Relaxed structures: HfCrC

In HfCrC, every Hf atom was replaced by V or Ta. Each began in the structure of HfCrC, and the atoms and the lattice relaxed within its symmetry.

HfCrC (P3m1), spin-polarized, relaxed in r2SCAN (our DFT code):
{"group": "P3m1", "cell": {"a": 3.117, "c": 4.81}, "sites": [["C", "1a", 0, 0, 0.0292], ["Cr", "1b", "1/3", "2/3", 0.2252], ["Hf", "1c", "2/3", "1/3", 0.7456]]}

HfCrC (P3m1), spin-polarized, relaxed in AM05 (VASP):
{"group": "P3m1", "cell": {"a": 3.03, "c": 4.714}, "sites": [["C", "1a", 0, 0, 0.0301], ["Cr", "1b", "1/3", "2/3", 0.2336], ["Hf", "1c", "2/3", "1/3", 0.7363]]}

HfCrC (P3m1), spin-polarized, relaxed in rMS-RPBEl (VASP):
{"group": "P3m1", "cell": {"a": 3.108, "c": 4.786}, "sites": [["C", "1a", 0, 0, 0.0286], ["Cr", "1b", "1/3", "2/3", 0.227], ["Hf", "1c", "2/3", "1/3", 0.7444]]}

HfCrC (P3m1), spin-polarized, relaxed in HSE12 (our DFT code):
{"group": "P3m1", "cell": {"a": 3.132, "c": 4.971}, "sites": [["C", "1a", 0, 0, 0.0258], ["Cr", "1b", "1/3", "2/3", 0.2187], ["Hf", "1c", "2/3", "1/3", 0.7554]]}

HfCrC (P3m1), spin-polarized, relaxed in HSE06 (our DFT code):
{"group": "P3m1", "cell": {"a": 3.132, "c": 4.92}, "sites": [["C", "1a", 0, 0, 0.0268], ["Cr", "1b", "1/3", "2/3", 0.2199], ["Hf", "1c", "2/3", "1/3", 0.7532]]}

VCrC (P3m1), relaxed in PBEsol (our DFT code):
{"group": "P3m1", "cell": {"a": 2.836, "c": 4.312}, "sites": [["C", "1a", 0, 0, 0.0073], ["Cr", "1b", "1/3", "2/3", 0.2492], ["V", "1c", "2/3", "1/3", 0.7435]]}

VCrC (P3m1), relaxed in AM05 (VASP):
{"group": "P3m1", "cell": {"a": 2.833, "c": 4.309}, "sites": [["C", "1a", 0, 0, 0.0075], ["Cr", "1b", "1/3", "2/3", 0.2491], ["V", "1c", "2/3", "1/3", 0.7435]]}

VCrC (P3m1), relaxed in rMS-RPBEl (VASP):
{"group": "P3m1", "cell": {"a": 2.858, "c": 4.336}, "sites": [["C", "1a", 0, 0, 0.0068], ["Cr", "1b", "1/3", "2/3", 0.2522], ["V", "1c", "2/3", "1/3", 0.741]]}

VCrC (P3m1), relaxed in HSE12 (our DFT code):
{"group": "P3m1", "cell": {"a": 2.824, "c": 4.251}, "sites": [["C", "1a", 0, 0, 0.0076], ["Cr", "1b", "1/3", "2/3", 0.2517], ["V", "1c", "2/3", "1/3", 0.7407]]}

VCrC (P3m1), relaxed in HSE06 (our DFT code) (doubtful: the cells may be in different spin or electronic states, so their differences needn't come from the stated change):
{"group": "P3m1", "cell": {"a": 2.831, "c": 4.273}, "sites": [["C", "1a", 0, 0, 0.0076], ["Cr", "1b", "1/3", "2/3", 0.2507], ["V", "1c", "2/3", "1/3", 0.7417]]}

TaCrC (P3m1), relaxed in PBEsol (our DFT code):
{"group": "P3m1", "cell": {"a": 2.985, "c": 4.514}, "sites": [["C", "1a", 0, 0, 0.0246], ["Cr", "1b", "1/3", "2/3", 0.2372], ["Ta", "1c", "2/3", "1/3", 0.7382]]}

TaCrC (P3m1), relaxed in AM05 (VASP):
{"group": "P3m1", "cell": {"a": 2.981, "c": 4.51}, "sites": [["C", "1a", 0, 0, 0.0248], ["Cr", "1b", "1/3", "2/3", 0.237], ["Ta", "1c", "2/3", "1/3", 0.7382]]}

TaCrC (P3m1), relaxed in rMS-RPBEl (VASP):
{"group": "P3m1", "cell": {"a": 3.004, "c": 4.525}, "sites": [["C", "1a", 0, 0, 0.0235], ["Cr", "1b", "1/3", "2/3", 0.2384], ["Ta", "1c", "2/3", "1/3", 0.7381]]}

TaCrC (P3m1), relaxed in HSE12 (our DFT code):
{"group": "P3m1", "cell": {"a": 2.986, "c": 4.481}, "sites": [["C", "1a", 0, 0, 0.027], ["Cr", "1b", "1/3", "2/3", 0.2354], ["Ta", "1c", "2/3", "1/3", 0.7376]]}

VCrC (P3m1), held on the lattice of HfCrC, relaxed in r2SCAN (our DFT code) (doubtful: the cells may be in different spin or electronic states, so their differences needn't come from the stated change):
{"group": "P3m1", "cell": {"a": 3.118, "c": 4.81}, "sites": [["C", "1a", 0, 0, 0.0072], ["Cr", "1b", "1/3", "2/3", 0.2012], ["V", "1c", "2/3", "1/3", 0.7917]]}

VCrC (P3m1), held on the lattice of HfCrC, relaxed in PBEsol (our DFT code):
{"group": "P3m1", "cell": {"a": 3.035, "c": 4.723}, "sites": [["C", "1a", 0, 0, 0.0074], ["Cr", "1b", "1/3", "2/3", 0.2174], ["V", "1c", "2/3", "1/3", 0.7752]]}

VCrC (P3m1), held on the lattice of HfCrC, relaxed in AM05 (VASP):
{"group": "P3m1", "cell": {"a": 3.029, "c": 4.714}, "sites": [["C", "1a", 0, 0, 0.0077], ["Cr", "1b", "1/3", "2/3", 0.2176], ["V", "1c", "2/3", "1/3", 0.7747]]}

VCrC (P3m1), held on the lattice of HfCrC, relaxed in rMS-RPBEl (VASP):
{"group": "P3m1", "cell": {"a": 3.108, "c": 4.786}, "sites": [["C", "1a", 0, 0, 0.008], ["Cr", "1b", "1/3", "2/3", 0.2075], ["V", "1c", "2/3", "1/3", 0.7845]]}

VCrC (P3m1), held on the lattice of HfCrC, relaxed in HSE12 (our DFT code):
{"group": "P3m1", "cell": {"a": 3.133, "c": 4.971}, "sites": [["C", "1a", 0, 0, 0.0067], ["Cr", "1b", "1/3", "2/3", 0.1662], ["V", "1c", "2/3", "1/3", 0.8271]]}

VCrC (P3m1), held on the lattice of HfCrC, relaxed in HSE06 (our DFT code) (doubtful: the cells may be in different spin or electronic states, so their differences needn't come from the stated change):
{"group": "P3m1", "cell": {"a": 3.132, "c": 4.917}, "sites": [["C", "1a", 0, 0, 0.0073], ["Cr", "1b", "1/3", "2/3", 0.1738], ["V", "1c", "2/3", "1/3", 0.8189]]}
